Al2In2PAsSb2 (Fmm2)

Al2In2PAsSb2 was derived from In4PAsSb2 (I-42m; itself made from InP by substitution) by replacing 50% of the In by Al in an ordered pattern.

r2SCAN: meta-GGA DFT (our DFT code), gave the structure
HSE06: hybrid DFT (VASP), at the r2SCAN geometry
PBEsol: plane-wave DFT (our DFT code), relaxed for itself

Computing times, on virtual CPUs of a shared AMD EPYC server
Method | k-points | One run
r2SCAN (our DFT code) | 6×6×6 | 1.9 min on 1 CPU
r2SCAN (VASP) | 6×6×6 | not given
PBEsol (our DFT code) | 6×6×6 | 79 s on 1 CPU
MS2 (VASP) | 6×6×6 | not given
TASK (VASP) | 6×6×6 | not given
HSE06 (VASP) | 3×3×3 | not given
B1WC (VASP) | 3×3×3 | not given
One run is the wall time to compute the 8-atom cell from scratch, at fixed geometry with those k-points, plus any analysis of its bands, orbitals and charges, which differs between methods. Semilocal runs correct the energies, forces and stresses of B1WC (VASP) for a coarse k-mesh, and a single run's time leaves them out.

Spin-orbit coupling is left out of the properties listed below, though the crystal holds Sb. The formation energy's elemental references include orthorhombic P. The hardness isn't simulated, but is estimated as 0.151 times the shear modulus, by Teter's empirical rule. In tests on known covalent crystals, that was typically within 20% of the measured hardness, and at times 50% off. It leaves out the hardening of real samples by alloying, dopants and other defects.

Property | Method and value
Band gap (eV) | r2SCAN gives 0.62, HSE06 gives 0.85, PBEsol gives 0.25
Formation energy (eV/atom) | r2SCAN gives −0.340, PBEsol gives −0.177
Volume per atom (Å³) | r2SCAN gives 27.98, PBEsol gives 27.66
Bulk modulus (GPa) | PBEsol gives 57
Vickers hardness estimate (GPa) | PBEsol gives 4.3
Harmonic-mean hole mass (m_e) | r2SCAN gives 0.15

In r2SCAN the gap is direct.

At 0 K, r2SCAN finds no imaginary vibration at the zone centre. Its r2SCAN energy of mixing from In4PAsSb2 and Al4PAsSb2 in the I-42m structure is +11 meV/atom.

The crystal is orthorhombic (Fmm2). Its primitive cell in fractional coordinates:
a, b, c = 7.43, 7.43, 7.463 Å; α, β, γ = 131.95°, 131.95°, 69.95°
P 0.0093 0.0093 0
As 0.5096 0.5096 0
Al 0.8711 0.3574 0
Al 0.3574 0.8711 0
In 0.6416 0.6416 0.5106
In 0.131 0.131 0.4894
Sb 0.7399 0.2399 0.5
Sb 0.2399 0.7399 0.5